Relaxed structures: K3Sb

In K3Sb, every Sb atom was replaced by P or Bi. Each began in the structure of K3Sb, and the atoms and the lattice relaxed within its symmetry.

K3Sb (P63/mmc), relaxed in PW91 (SIESTA):
{"group": "P6_3/mmc", "cell": {"a": 6.106, "c": 10.787}, "sites": [["K", "2b", 0, 0, 0.25], ["K", "4f", "1/3", "2/3", 0.5809], ["Sb", "2c", "1/3", "2/3", 0.25]]}

K3P (P63/mmc), relaxed in PW91 (SIESTA):
{"group": "P6_3/mmc", "cell": {"a": 5.737, "c": 10.092}, "sites": [["K", "2b", 0, 0, 0.25], ["K", "4f", "1/3", "2/3", 0.5784], ["P", "2c", "1/3", "2/3", 0.25]]}

K3Bi (P63/mmc), relaxed in PW91 (SIESTA):
{"group": "P6_3/mmc", "cell": {"a": 6.204, "c": 10.973}, "sites": [["Bi", "2c", "1/3", "2/3", 0.25], ["K", "2b", 0, 0, 0.25], ["K", "4f", "1/3", "2/3", 0.5807]]}

K3Bi (P63/mmc), held on the lattice of K3Sb, relaxed in r2SCAN (VASP):
{"group": "P6_3/mmc", "cell": {"a": 6.076, "c": 10.773}, "sites": [["Bi", "2c", "1/3", "2/3", 0.25], ["K", "2b", 0, 0, 0.25], ["K", "4f", "1/3", "2/3", 0.5831]]}

K3Bi (P63/mmc), held on the lattice of K3Sb, relaxed in PW91 (SIESTA):
{"group": "P6_3/mmc", "cell": {"a": 6.106, "c": 10.788}, "sites": [["Bi", "2c", "1/3", "2/3", 0.25], ["K", "2b", 0, 0, 0.25], ["K", "4f", "1/3", "2/3", 0.5816]]}
